Relaxed structures from a DFT study of interstitial W in BP (F-43m)

They can include metastable forms and reference structures, such as a clean host or a free molecule. Learned potentials proposed many of the starting structures, and made any amorphous part.

A periodic cell (B27P27W, charge +4, net moment 2 μB), relaxed in r2SCAN with forces of up to 0.11 eV/Å left:
55
Lattice="-6.8043 0 6.8043 0 6.8043 6.8043 -6.8043 6.8043 0" pbc="T T T"
B -2.255 2.255 0.035
B -4.571 4.567 0.035
B -6.815 6.813 0.033
B -2.251 0.039 2.261
B -4.545 2.28 2.288
B -0.045 2.251 2.257
B -2.281 4.543 2.288
B -6.782 4.57 2.258
B -4.575 6.782 2.26
P -3.413 3.411 3.414
P -5.675 5.671 3.423
P -7.956 7.956 3.423
B -2.286 2.285 4.549
B -4.54 4.537 4.55
B -6.815 6.814 4.522
B -4.578 0.035 4.588
B -6.791 2.248 4.588
B -8.97 4.65 4.583
B -0.036 4.575 4.588
B -2.248 6.787 4.588
B -4.659 8.976 4.578
P -5.675 3.415 5.677
P -7.905 5.726 5.747
P -3.416 5.669 5.678
P -5.724 7.903 5.746
P -10.214 7.957 5.678
P -7.955 10.212 5.677
B -4.578 2.25 6.795
B -6.807 4.52 6.824
B -2.248 4.572 6.795
B -9.11 6.822 6.825
B -4.52 6.805 6.824
B -6.822 9.107 6.824
P -10.218 10.216 7.761
P -5.714 5.716 7.926
P -7.916 7.912 7.925
P -7.957 3.419 7.959
P -10.211 5.672 7.961
P -12.489 7.945 7.956
P -3.42 7.955 7.961
P -5.674 10.208 7.959
P -7.946 12.485 7.956
B -4.602 4.578 8.98
B -9.032 9.044 8.981
B -6.815 6.814 9.115
P -7.955 5.671 10.221
P -10.241 7.764 10.244
P -5.675 7.956 10.221
P -12.668 10.196 10.236
W -10.215 10.217 10.238
P -7.768 10.236 10.239
P -10.191 12.665 10.247
P -7.941 7.939 12.5
P -12.493 12.492 12.5
P -10.215 10.218 12.661

A periodic cell (B27P27W, charge +2), relaxed in r2SCAN with forces of up to 0.19 eV/Å left:
55
Lattice="-6.8043 0 6.8043 0 6.8043 6.8043 -6.8043 6.8043 0" pbc="T T T"
B -2.249 2.253 0.016
B -4.55 4.552 0.016
B -0.051 2.219 2.223
B -4.588 6.747 2.221
B -4.531 2.272 2.279
B -2.269 4.533 2.272
B -6.794 4.554 2.261
B -9.05 6.815 2.262
P -3.4 3.403 3.401
P -5.679 5.666 3.408
P -7.938 7.933 3.408
B -4.676 8.927 4.45
B -2.271 2.27 4.539
B -4.535 4.53 4.538
B -6.777 6.83 4.542
B -6.791 2.257 4.567
B -0.023 4.549 4.556
B -11.35 6.818 4.566
B -2.254 6.777 4.555
B -8.915 4.686 4.678
P -5.671 3.404 5.668
P -3.402 5.664 5.664
P -10.202 7.939 5.667
P -5.663 7.942 5.725
P -7.94 10.204 5.665
P -7.844 5.766 5.769
B -4.58 2.223 6.763
B -6.779 4.533 6.831
B -2.253 4.546 6.783
B -9.076 6.829 6.832
B -4.503 6.799 6.82
B -0.016 6.787 6.795
B -6.806 9.103 6.821
P -10.231 10.181 7.742
P -7.939 3.404 7.933
P -10.203 5.666 7.934
P -5.671 5.7 7.939
P -12.498 7.914 7.91
P -7.909 7.935 7.939
P -3.399 7.947 7.949
P -5.66 10.207 7.949
P -7.945 12.465 7.936
B -4.674 4.419 8.924
B -9.202 8.919 8.933
B -6.798 6.809 9.106
P -7.941 5.664 10.206
P -10.241 7.742 10.166
P -5.661 7.947 10.21
P -12.666 10.165 10.178
W -10.183 10.229 10.218
P -7.79 10.338 10.336
P -10.076 12.625 10.331
P -7.946 7.935 12.465
P -12.475 12.466 12.466
P -10.088 10.322 12.618

A periodic cell (B27P27W, charge +2, net moment 2 μB), relaxed in r2SCAN with forces of up to 0.14 eV/Å left:
55
Lattice="-6.8043 0 6.8043 0 6.8043 6.8043 -6.8043 6.8043 0" pbc="T T T"
B -2.247 2.253 0.024
B -4.557 4.557 0.029
B -6.808 6.799 0.011
B -2.25 0.023 2.246
B -0.034 2.236 2.247
B -6.779 4.555 2.25
B -4.533 2.27 2.277
B -2.27 4.533 2.279
B -4.56 6.781 2.253
P -3.401 3.4 3.401
P -5.667 5.664 3.4
P -7.945 7.934 3.399
B -2.272 2.267 4.539
B -4.534 4.529 4.538
B -6.805 6.799 4.521
B -4.554 0.021 4.572
B -6.786 2.25 4.571
B -0.025 4.557 4.571
B -8.964 4.652 4.599
B -2.249 6.784 4.569
B -4.631 8.998 4.6
P -5.668 3.401 5.667
P -7.886 5.707 5.727
P -3.404 5.662 5.663
P -10.206 7.938 5.667
P -5.705 7.895 5.704
P -7.942 10.204 5.665
B -4.566 2.232 6.771
B -6.79 4.522 6.823
B -2.246 4.556 6.778
B -9.085 6.809 6.818
B -4.516 6.799 6.812
B -6.804 9.087 6.809
P -10.203 10.184 7.743
P -7.94 3.405 7.941
P -10.202 5.667 7.944
P -5.687 5.701 7.924
P -12.481 7.932 7.932
P -7.904 7.91 7.918
P -3.404 7.944 7.939
P -5.666 10.202 7.941
P -7.94 12.471 7.935
B -4.626 4.512 8.943
B -9.044 9.016 8.952
B -6.799 6.804 9.105
P -7.942 5.665 10.209
P -10.219 7.785 10.215
P -5.663 7.943 10.21
P -12.652 10.173 10.222
W -10.212 10.229 10.188
P -7.784 10.242 10.237
P -10.129 12.647 10.276
P -7.937 7.936 12.479
P -12.477 12.475 12.478
P -10.214 10.204 12.621

A periodic cell (B27P27W), relaxed in r2SCAN with forces of up to 0.21 eV/Å left:
55
Lattice="-6.8043 0 6.8043 0 6.8043 6.8043 -6.8043 6.8043 0" pbc="T T T"
B -0.015 0.014 0
B -2.268 2.268 0.033
B -4.567 4.549 0.031
B -0.051 2.252 2.238
B -4.563 6.776 2.232
B -2.257 0.03 2.284
B -4.549 2.279 2.294
B -2.286 4.54 2.277
B -6.785 4.589 2.28
P -3.413 3.413 3.415
P -5.67 5.699 3.408
P -7.941 7.948 3.412
B -4.783 8.855 4.484
B -4.568 0.039 4.578
B -6.787 2.263 4.571
B -2.276 2.282 4.554
B -0.029 4.542 4.564
B -4.54 4.553 4.553
B -6.789 6.837 4.561
B -2.293 6.8 4.564
B -9.048 4.658 4.694
P -5.669 3.413 5.682
P -7.89 5.723 5.687
P -3.409 5.687 5.689
P -10.214 7.952 5.683
P -7.947 10.22 5.689
P -5.715 7.935 5.767
B -4.543 2.27 6.81
B -6.808 4.536 6.821
B -2.253 4.583 6.792
B -9.088 6.807 6.814
B -4.541 6.803 6.854
B -6.836 9.085 6.856
P -10.179 10.231 7.81
P -7.955 3.401 7.936
P -10.227 5.669 7.93
P -12.486 7.946 7.93
P -7.954 7.919 7.947
P -7.942 12.498 7.945
P -5.694 5.672 7.956
P -3.409 7.949 7.957
P -5.687 10.221 7.957
B -4.532 4.631 9.037
B -8.905 9.177 8.955
B -6.821 6.803 9.111
P -7.963 5.675 10.22
P -5.682 7.946 10.229
P -12.648 10.117 10.235
W -10.231 10.151 10.245
P -7.784 10.196 10.172
P -10.221 12.629 10.224
P -10.369 7.78 10.284
P -7.964 7.955 12.471
P -12.487 12.474 12.477
P -10.109 10.328 12.626

A periodic cell (B27P27W, charge -2), relaxed in r2SCAN with forces of up to 0.17 eV/Å left:
55
Lattice="-6.8043 0 6.8043 0 6.8043 6.8043 -6.8043 6.8043 0" pbc="T T T"
B -2.264 2.248 0.035
B -2.261 0.007 2.264
B -0.013 2.266 2.273
B -6.789 4.537 2.275
B -4.564 6.774 2.257
P -3.4 3.4 3.394
P -5.683 5.674 3.396
P -7.935 7.928 3.396
B -4.542 4.533 4.536
B -11.332 6.805 4.545
B -6.804 6.809 4.549
B -2.268 6.795 4.528
B -9.071 9.071 4.54
B -6.778 2.236 4.553
B -0.025 4.566 4.558
B -8.9 4.469 4.787
B -4.694 9.205 4.787
P -5.679 3.398 5.665
P -7.941 5.709 5.688
P -3.403 5.671 5.658
P -10.204 7.936 5.664
P -5.668 7.932 5.66
P -7.934 10.205 5.669
B -4.563 2.259 6.776
B -2.263 4.531 6.786
B -11.325 4.555 6.834
B -6.815 4.551 6.796
B -9.059 6.825 6.819
B -4.537 6.8 6.806
B -6.783 9.066 6.795
B -6.811 13.603 6.809
P -10.195 10.158 7.802
P -7.937 3.407 7.924
P -10.196 5.689 7.929
P -5.684 5.669 7.897
P -12.483 7.941 7.934
P -7.892 7.932 7.899
P -3.401 7.923 7.93
P -5.664 10.202 7.921
P -7.944 12.458 7.939
B -9.135 8.862 8.89
B -9.07 4.541 9.077
B -4.621 4.671 9.061
B -6.793 6.8 9.064
B -4.534 9.064 9.074
P -10.152 7.8 10.084
P -10.258 12.574 10.123
P -7.935 5.677 10.205
P -5.663 7.927 10.209
P -12.602 10.208 10.24
W -10.171 10.172 10.188
P -7.799 10.289 10.329
P -7.953 7.936 12.463
P -12.458 12.47 12.47
P -10.19 10.203 12.615

A periodic cell (B27P27W, charge -2, net moment 2 μB), relaxed in r2SCAN with forces of up to 0.26 eV/Å left:
55
Lattice="-6.8043 0 6.8043 0 6.8043 6.8043 -6.8043 6.8043 0" pbc="T T T"
B -2.252 2.255 0.03
B -4.528 4.538 0.019
B -2.252 0.018 2.265
B -4.531 2.265 2.272
B -0.011 2.264 2.273
B -6.79 4.54 2.273
B -2.268 4.537 2.278
B -4.573 6.769 2.264
P -3.401 3.405 3.406
P -5.689 5.666 3.399
P -7.934 7.933 3.4
B -4.546 4.535 4.546
B -0.01 4.543 4.55
B -11.338 6.815 4.549
B -6.803 6.811 4.55
B -2.268 6.791 4.542
B -9.07 9.072 4.545
B -6.786 2.259 4.551
B -8.939 4.6 4.703
B -4.621 9.032 4.66
P -5.681 3.396 5.671
P -7.926 5.719 5.7
P -3.4 5.67 5.67
P -10.208 7.937 5.674
P -5.674 7.93 5.668
P -7.929 10.208 5.672
B -4.567 2.26 6.784
B -6.809 4.547 6.814
B -9.054 6.819 6.824
B -4.539 6.804 6.809
B -6.79 9.072 6.811
B -9.065 11.337 6.796
B -6.809 13.603 6.807
P -10.209 10.176 7.809
P -7.931 3.404 7.934
P -10.206 5.68 7.933
P -5.679 5.672 7.917
P -12.483 7.941 7.936
P -7.91 7.937 7.924
P -3.393 7.931 7.93
P -5.67 10.209 7.931
P -7.943 12.463 7.938
B -9.194 8.84 8.875
B -4.626 4.623 9.038
B -6.793 6.807 9.072
P -7.933 5.672 10.21
P -10.214 7.802 10.154
P -5.669 7.938 10.207
P -12.57 10.209 10.197
W -10.132 10.195 10.189
P -10.219 12.586 10.16
P -7.808 10.303 10.306
P -7.947 7.942 12.463
P -12.459 12.466 12.467
P -10.182 10.197 12.589

A periodic cell (B27P27W, charge -1, net moment 1 μB), relaxed in r2SCAN with forces of up to 0.26 eV/Å left:
55
Lattice="-6.8043 0 6.8043 0 6.8043 6.8043 -6.8043 6.8043 0" pbc="T T T"
B -2.278 2.273 0.024
B -4.557 4.542 0.021
B -0.053 2.251 2.236
B -4.574 6.767 2.233
B -4.548 2.277 2.297
B -2.288 4.538 2.276
B -6.785 4.584 2.289
B -9.048 6.844 2.287
P -3.414 3.41 3.419
P -5.675 5.696 3.414
P -7.931 7.952 3.416
B -4.814 8.823 4.502
B -4.555 0.029 4.569
B -6.798 2.273 4.567
B -4.544 4.553 4.557
B -6.793 6.833 4.572
B -2.305 6.8 4.557
B -9.077 9.084 4.557
B -6.83 11.33 4.555
B -9.003 4.657 4.663
P -5.678 3.414 5.687
P -7.902 5.723 5.689
P -3.411 5.685 5.691
P -10.214 7.949 5.687
P -7.945 10.218 5.691
P -5.716 7.92 5.786
B -4.544 2.278 6.813
B -6.814 4.543 6.832
B -2.253 4.578 6.793
B -9.083 6.812 6.83
B -4.551 6.795 6.861
B -6.837 9.075 6.862
P -10.186 10.234 7.817
P -7.958 3.4 7.933
P -10.229 5.668 7.93
P -12.489 7.943 7.927
P -7.939 12.496 7.946
P -5.69 5.669 7.964
P -7.957 7.936 7.96
P -3.409 7.946 7.957
P -5.686 10.219 7.956
B -8.873 9.229 8.941
B -4.441 4.727 8.997
B -6.826 6.804 9.11
P -7.965 5.67 10.219
P -5.683 7.947 10.231
W -10.275 10.13 10.228
P -7.814 10.233 10.203
P -10.202 12.619 10.209
P -10.401 7.779 10.288
P -12.645 10.062 10.264
P -7.971 7.955 12.463
P -12.481 12.465 12.464
P -10.102 10.331 12.593
B -6.82 6.813 13.599

A periodic cell (B27P27W, charge +1, net moment 1 μB), relaxed in r2SCAN with forces of up to 0.16 eV/Å left:
55
Lattice="-6.8043 0 6.8043 0 6.8043 6.8043 -6.8043 6.8043 0" pbc="T T T"
B -2.253 2.253 0.018
B -4.553 4.551 0.02
B -0.044 2.225 2.234
B -4.575 6.759 2.232
B -4.532 2.271 2.277
B -2.271 4.532 2.274
B -6.789 4.561 2.261
B -9.048 6.817 2.262
P -3.401 3.402 3.403
P -5.676 5.671 3.403
P -7.938 7.929 3.403
B -4.536 4.533 4.54
B -6.781 6.825 4.544
B -4.652 8.946 4.509
B -9.074 9.07 4.54
B -6.791 2.258 4.561
B -0.025 4.547 4.558
B -11.348 6.817 4.562
B -2.256 6.778 4.556
B -8.938 4.663 4.669
P -5.672 3.402 5.668
P -7.858 5.74 5.747
P -3.401 5.667 5.666
P -10.204 7.933 5.668
P -5.678 7.933 5.719
P -7.941 10.206 5.667
B -4.569 2.23 6.767
B -6.784 4.53 6.832
B -2.252 4.551 6.782
B -9.074 6.82 6.83
B -4.512 6.801 6.82
B -0.01 6.794 6.797
B -6.806 9.095 6.822
P -10.223 10.187 7.752
P -7.942 3.398 7.934
P -10.208 5.665 7.934
P -5.675 5.697 7.935
P -12.489 7.922 7.917
P -7.912 7.931 7.935
P -3.397 7.941 7.945
P -5.667 10.211 7.945
P -7.941 12.47 7.933
B -4.661 4.469 8.944
B -9.114 8.965 8.963
B -6.799 6.808 9.105
P -7.941 5.666 10.207
P -10.243 7.758 10.184
P -5.662 7.944 10.213
P -12.657 10.17 10.185
W -10.212 10.213 10.191
P -7.8 10.298 10.279
P -10.097 12.614 10.3
P -7.946 7.938 12.464
P -12.474 12.466 12.465
P -10.123 10.294 12.611

A periodic cell (B27P27W, charge +3, net moment 1 μB), relaxed in r2SCAN:
55
Lattice="-6.8043 0 6.8043 0 6.8043 6.8043 -6.8043 6.8043 0" pbc="T T T"
B -2.246 2.25 0.019
B -4.553 4.55 0.018
B -0.04 2.229 2.236
B -4.568 6.768 2.239
B -2.249 0.016 2.254
B -4.532 2.27 2.278
B -2.269 4.533 2.274
B -6.783 4.551 2.255
P -3.4 3.401 3.399
P -5.667 5.662 3.406
P -7.945 7.938 3.406
B -2.273 2.272 4.537
B -4.531 4.529 4.537
B -6.792 6.814 4.518
B -4.65 8.969 4.531
B -4.557 0.019 4.574
B -6.784 2.245 4.576
B -0.024 4.558 4.567
B -8.94 4.663 4.615
B -2.244 6.781 4.566
P -5.666 3.403 5.666
P -7.87 5.738 5.748
P -3.402 5.662 5.661
P -10.205 7.944 5.665
P -5.694 7.911 5.727
P -7.942 10.205 5.663
B -4.577 2.226 6.766
B -6.787 4.523 6.82
B -2.246 4.556 6.774
B -9.088 6.821 6.82
B -4.507 6.796 6.814
B -6.81 9.099 6.815
B -6.813 13.594 6.815
P -10.218 10.188 7.723
P -7.94 3.409 7.94
P -10.198 5.663 7.94
P -5.688 5.705 7.927
P -12.488 7.923 7.927
P -7.906 7.916 7.926
P -3.405 7.946 7.948
P -5.662 10.2 7.947
P -7.943 12.465 7.941
B -4.635 4.468 8.922
B -9.117 9 8.924
B -6.801 6.806 9.106
P -7.942 5.663 10.206
P -10.24 7.759 10.219
P -5.662 7.946 10.209
P -12.661 10.168 10.215
W -10.193 10.23 10.198
P -7.771 10.283 10.297
P -10.112 12.647 10.306
P -7.935 7.93 12.48
P -12.478 12.473 12.478
P -10.165 10.24 12.612

A periodic cell (B27P27W, charge +3, net moment 3 μB), relaxed in r2SCAN with forces of up to 0.14 eV/Å left:
55
Lattice="-6.8043 0 6.8043 0 6.8043 6.8043 -6.8043 6.8043 0" pbc="T T T"
B -2.24 2.239 0.036
B -4.564 4.563 0.036
B -6.804 6.803 0.019
B -0.027 2.243 2.249
B -6.775 4.559 2.248
B -2.243 0.027 2.25
B -4.534 2.27 2.276
B -2.271 4.532 2.277
B -4.561 6.775 2.251
P -3.402 3.4 3.399
P -5.665 5.662 3.403
P -7.943 7.943 3.403
B -2.272 2.272 4.536
B -4.532 4.529 4.536
B -6.806 6.801 4.511
B -4.564 0.025 4.574
B -6.781 2.239 4.573
B -8.992 4.611 4.606
B -0.023 4.563 4.573
B -2.239 6.776 4.574
B -4.613 8.998 4.615
P -5.666 3.403 5.662
P -7.899 5.706 5.704
P -3.406 5.661 5.663
P -10.202 7.944 5.664
P -5.711 7.896 5.702
P -7.942 10.201 5.662
B -4.563 2.242 6.783
B -6.804 4.513 6.806
B -2.241 4.558 6.783
B -9.093 6.802 6.807
B -4.515 6.802 6.805
B -6.804 9.092 6.805
P -10.207 10.204 7.767
P -7.942 3.405 7.942
P -10.203 5.665 7.944
P -5.707 5.706 7.898
P -12.476 7.936 7.94
P -7.901 7.9 7.897
P -3.406 7.94 7.944
P -5.667 10.2 7.942
P -7.937 12.473 7.94
B -4.613 4.6 8.982
B -9.001 8.995 8.986
B -6.804 6.803 9.097
P -7.943 5.662 10.204
P -10.201 7.765 10.204
P -5.665 7.943 10.205
P -12.644 10.21 10.201
W -10.207 10.204 10.214
P -7.767 10.204 10.202
P -10.204 12.646 10.208
P -7.932 7.93 12.486
P -12.48 12.48 12.486
P -10.211 10.201 12.662

A periodic cell (B64P64W, charge +2), relaxed in r2SCAN with forces of up to 0.16 eV/Å left:
129
Lattice="-9.0723 0 9.0723 0 9.0723 9.0723 -9.0723 9.0723 0" pbc="T T T"
B -4.503 4.531 0.027
B -0.023 2.246 2.245
B -4.53 2.271 2.271
B -6.798 4.543 2.275
B -2.273 4.53 2.263
B -9.071 6.811 2.271
B -4.532 6.809 2.276
B -6.812 9.068 2.263
P -3.403 3.404 3.404
P -5.666 5.675 3.409
P -7.937 7.938 3.404
P -10.216 10.197 3.399
B -4.501 0.029 4.532
B -6.798 2.275 4.543
B -2.273 2.264 4.529
B -9.066 4.543 4.543
B -4.534 4.538 4.538
B -0.075 4.476 4.477
B -11.314 6.84 4.533
B -6.803 6.807 4.538
B -2.27 6.802 4.537
B -9.078 9.069 4.529
B -4.539 9.071 4.537
B -6.864 11.267 4.478
P -5.666 3.409 5.675
P -7.932 5.674 5.675
P -3.404 5.671 5.671
P -5.67 7.937 5.671
P -10.185 7.96 5.682
P -12.452 10.229 5.681
P -7.96 10.181 5.667
P -10.231 12.453 5.666
B -6.956 13.46 6.69
B -9.071 2.271 6.811
B -4.532 2.277 6.809
B -11.314 4.533 6.838
B -6.803 4.538 6.807
B -2.27 4.537 6.802
B -9.065 6.809 6.809
B -4.536 6.806 6.805
B -0.034 6.821 6.82
B -15.88 9.1 6.839
B -11.302 9.112 6.812
B -6.804 9.071 6.802
B -2.269 9.072 6.807
B -9.073 11.341 6.795
B -4.519 11.305 6.821
B -13.448 6.966 6.965
P -7.937 3.404 7.938
P -5.669 5.671 7.937
P -7.932 7.941 7.942
P -3.403 7.937 7.937
P -5.67 10.194 7.947
P -12.471 12.481 7.942
P -10.219 14.743 7.947
P -10.186 5.681 7.96
P -12.368 8.045 8.046
P -14.732 10.228 7.96
P -10.183 10.23 7.956
P -7.952 12.459 7.97
B -6.812 2.264 9.067
B -9.078 4.53 9.068
B -4.539 4.537 9.07
B -15.881 6.839 9.099
B -11.302 6.813 9.111
B -6.803 6.802 9.07
B -2.269 6.808 9.071
B -13.601 9.112 9.111
B -9.057 9.081 9.081
B -4.534 9.072 9.072
B -0.005 9.068 9.067
B -6.785 11.342 9.081
B -2.273 11.336 9.068
B -11.333 11.357 9.081
B -9.072 13.628 9.08
P -10.216 3.399 10.197
P -12.453 5.681 10.228
P -7.96 5.666 10.182
P -5.669 7.946 10.194
P -14.732 7.959 10.228
P -10.183 7.956 10.231
P -17.014 10.197 10.197
P -12.457 10.229 10.23
P -7.927 10.215 10.215
P -3.405 10.205 10.206
P -14.747 12.452 10.182
P -10.198 12.486 10.216
P -5.665 12.48 10.219
P -12.466 14.743 10.194
P -7.932 14.748 10.219
P -10.207 17.008 10.206
B -6.865 4.476 11.265
B -9.073 6.796 11.341
B -4.52 6.821 11.305
B -6.784 9.081 11.341
B -2.273 9.068 11.336
B -13.618 11.34 11.34
B -9.064 11.349 11.349
B -11.333 13.628 11.341
B -11.333 9.081 11.357
P -14.781 14.703 12.267
P -17.043 12.441 12.443
P -10.231 5.666 12.454
P -12.471 7.941 12.481
P -7.953 7.972 12.46
P -14.747 10.182 12.454
P -10.198 10.215 12.487
P -5.665 10.219 12.481
P -12.444 12.46 12.46
P -7.932 12.481 12.482
P -10.195 14.748 12.482
P -12.475 17.01 12.476
B -6.961 6.686 13.45
B -13.73 13.452 13.453
B -9.072 9.081 13.629
B -11.333 11.342 13.628
P -10.218 7.946 14.744
P -12.466 10.194 14.744
P -7.932 10.218 14.748
P -14.779 12.268 14.706
P -10.195 12.481 14.748
P -17.216 14.701 14.706
W -14.717 14.771 14.766
P -12.32 14.88 14.879
P -14.603 17.169 14.88
P -10.208 10.205 17.008
P -12.476 12.475 17.009
P -17.009 17.009 17.01
P -14.608 14.875 17.166

A periodic cell (B64P64W), relaxed in r2SCAN with forces of up to 0.20 eV/Å left:
129
Lattice="-9.0723 0 9.0723 0 9.0723 9.0723 -9.0723 9.0723 0" pbc="T T T"
B -4.513 4.527 0.031
B -6.831 6.822 0.034
B -2.261 0.014 2.264
B -4.533 2.275 2.27
B -6.803 4.541 2.271
B -9.069 6.81 2.271
P -3.399 3.407 3.401
P -5.668 5.673 3.403
P -7.935 7.942 3.401
P -10.2 10.213 3.401
B -4.504 0.035 4.528
B -6.802 2.272 4.541
B -2.269 2.272 4.533
B -9.07 4.541 4.539
B -4.534 4.54 4.535
B -0.052 4.504 4.486
B -6.802 6.808 4.535
B -2.268 6.802 4.533
B -11.294 6.856 4.523
B -9.067 9.078 4.535
B -6.829 11.293 4.489
P -5.667 3.407 5.671
P -7.934 5.674 5.67
P -3.401 5.671 5.67
P -5.669 7.94 5.669
P -10.184 7.964 5.67
P -12.456 10.223 5.67
P -7.946 10.199 5.665
P -10.219 12.463 5.665
B -7.015 13.398 6.741
B -6.835 0.048 6.835
B -9.072 2.271 6.804
B -4.534 2.275 6.804
B -11.301 4.515 6.818
B -6.802 4.541 6.804
B -2.267 4.539 6.803
B -9.066 6.811 6.803
B -4.534 6.808 6.803
B -0.023 6.805 6.824
B -11.308 9.104 6.8
B -6.801 9.076 6.803
B -2.27 9.073 6.803
B -9.075 11.342 6.811
B -4.539 11.315 6.826
B -13.598 6.934 6.96
P -7.936 3.404 7.936
P -10.191 5.672 7.943
P -5.666 5.673 7.937
P -7.933 7.941 7.939
P -3.402 7.941 7.939
P -10.194 10.218 7.942
P -12.472 12.478 7.939
P -12.41 7.989 7.95
P -14.742 10.224 7.95
P -5.669 10.199 7.952
P -7.979 12.453 8.017
P -10.215 14.743 7.952
B -6.803 2.275 9.073
B -9.066 4.54 9.072
B -4.533 4.542 9.071
B -11.325 6.804 9.077
B -6.797 6.809 9.072
B -2.264 6.809 9.068
B -13.605 9.081 9.073
B -9.065 9.077 9.076
B -4.535 9.081 9.07
B -11.338 11.346 9.075
B -6.8 11.33 9.098
B -9.096 13.615 9.105
P -10.207 3.405 10.199
P -12.463 5.67 10.213
P -7.935 5.67 10.2
P -14.745 7.946 10.211
P -10.199 7.939 10.207
P -5.66 7.959 10.191
P -17.008 10.206 10.201
P -12.471 10.203 10.202
P -7.933 10.202 10.221
P -3.401 10.214 10.203
P -14.74 12.469 10.197
P -10.214 12.478 10.222
P -5.667 12.473 10.216
P -7.95 14.746 10.221
P -12.457 14.751 10.191
P -10.204 17.013 10.206
B -9.072 2.271 11.328
B -11.342 4.54 11.333
B -6.805 4.523 11.316
B -13.608 6.806 11.338
B -9.075 6.797 11.333
B -4.495 6.853 11.288
B -15.874 9.071 11.334
B -11.338 9.071 11.341
B -6.793 9.076 11.345
B -13.614 11.324 11.322
B -9.072 11.342 11.349
B -11.337 13.615 11.341
P -14.691 14.761 12.315
P -12.457 12.428 12.443
P -10.222 5.665 12.454
P -12.474 7.938 12.474
P -7.959 7.952 12.458
P -14.745 10.191 12.454
P -10.205 10.203 12.48
P -5.661 10.217 12.475
P -17.01 12.47 12.459
P -7.936 12.478 12.478
P -10.195 14.754 12.472
P -12.461 17.029 12.471
B -13.41 13.695 13.448
B -6.798 6.905 13.538
B -13.61 9.073 13.605
B -9.076 9.075 13.62
B -11.334 11.331 13.618
P -10.211 7.937 14.746
P -12.477 10.203 14.745
P -7.949 10.221 14.749
P -10.193 12.465 14.746
P -12.299 14.704 14.681
P -14.872 12.301 14.814
P -17.178 14.65 14.763
W -14.731 14.711 14.762
P -14.748 17.175 14.764
P -10.208 10.208 17.007
P -12.481 12.481 17.003
P -17.013 17.008 17.011
P -14.652 14.843 17.169
B -9.074 9.074 18.14
B -11.344 11.348 18.136

A periodic cell (B64P64W, charge -1, net moment 1 μB), relaxed in r2SCAN with forces of up to 0.16 eV/Å left:
129
Lattice="-9.0723 0 9.0723 0 9.0723 9.0723 -9.0723 9.0723 0" pbc="T T T"
B -4.519 4.527 0.024
B -6.817 6.823 0.022
B -2.257 0.014 2.262
B -4.534 2.276 2.27
B -6.803 4.541 2.274
B -9.066 6.811 2.271
P -3.398 3.407 3.401
P -5.666 5.675 3.402
P -7.934 7.945 3.401
P -10.198 10.215 3.399
B -4.49 0.044 4.527
B -6.801 2.272 4.539
B -2.266 2.273 4.536
B -9.07 4.543 4.539
B -4.533 4.54 4.535
B -0.053 4.505 4.487
B -6.802 6.81 4.535
B -11.295 6.86 4.526
B -9.068 9.078 4.538
B -6.838 11.292 4.489
P -5.667 3.406 5.671
P -7.935 5.676 5.671
P -3.4 5.673 5.669
P -5.669 7.943 5.668
P -10.184 7.967 5.674
P -12.45 10.227 5.674
P -7.951 10.199 5.666
P -10.217 12.463 5.666
B -6.819 0.035 6.821
B -9.071 2.272 6.8
B -4.53 2.275 6.806
B -11.308 4.525 6.819
B -6.801 4.542 6.805
B -2.267 4.54 6.803
B -9.066 6.814 6.805
B -4.534 6.811 6.802
B -11.31 9.106 6.807
B -6.804 9.077 6.804
B -9.079 11.338 6.82
B -4.555 11.324 6.822
B -7.062 13.361 6.758
B -9.091 15.864 6.82
B -13.527 6.895 6.922
P -7.936 3.405 7.935
P -10.195 5.677 7.945
P -5.666 5.676 7.937
P -7.935 7.944 7.941
P -3.401 7.943 7.938
P -12.419 7.99 7.948
P -14.739 10.217 7.946
P -10.197 10.216 7.946
P -12.47 12.479 7.941
P -5.674 10.201 7.954
P -7.985 12.434 8.046
P -10.214 14.742 7.953
B -6.8 2.274 9.069
B -9.068 4.544 9.069
B -4.531 4.543 9.071
B -11.327 6.814 9.079
B -6.799 6.812 9.071
B -2.263 6.809 9.068
B -13.601 9.084 9.076
B -9.068 9.077 9.08
B -4.537 9.082 9.069
B -11.338 11.347 9.08
B -6.803 11.32 9.113
B -9.098 13.613 9.113
P -10.208 3.407 10.196
P -12.465 5.671 10.209
P -7.94 5.674 10.199
P -14.743 7.948 10.208
P -10.201 7.941 10.21
P -5.662 7.96 10.19
P -17.007 10.205 10.196
P -12.473 10.21 10.21
P -7.935 10.198 10.226
P -3.4 10.215 10.202
P -14.74 12.472 10.197
P -10.215 12.478 10.226
P -5.668 12.473 10.217
P -7.942 14.746 10.216
P -12.454 14.753 10.19
P -10.2 17.014 10.203
B -9.07 2.273 11.325
B -11.342 4.542 11.332
B -6.807 4.532 11.315
B -13.607 6.809 11.337
B -9.077 6.803 11.335
B -4.489 6.856 11.284
B -15.871 9.073 11.332
B -11.339 9.075 11.345
B -6.799 9.076 11.343
B -13.613 11.338 11.333
B -11.337 13.617 11.341
B -9.075 11.34 11.352
P -14.705 14.782 12.311
P -10.219 5.666 12.454
P -12.474 7.939 12.476
P -7.956 7.95 12.459
P -14.748 10.197 12.455
P -10.208 10.205 12.485
P -5.662 10.215 12.473
P -17.011 12.475 12.457
P -12.463 12.459 12.457
P -7.936 12.477 12.479
P -10.198 14.755 12.473
P -12.457 17.03 12.47
B -6.701 6.986 13.469
B -13.404 13.746 13.452
B -11.338 6.804 13.604
B -13.611 9.079 13.603
B -9.076 9.074 13.618
B -11.341 11.341 13.618
P -10.206 7.934 14.746
P -12.483 10.211 14.746
P -7.944 10.215 14.746
P -10.198 12.471 14.746
W -14.781 14.693 14.749
P -12.318 14.756 14.728
P -14.73 17.163 14.738
P -14.906 12.306 14.817
P -17.18 14.591 14.804
B -11.343 9.075 15.872
P -10.206 10.208 17.004
P -12.486 12.484 16.998
P -17.005 17.001 16.999
P -14.643 14.842 17.146
B -9.068 9.07 18.132
B -11.345 11.349 18.132
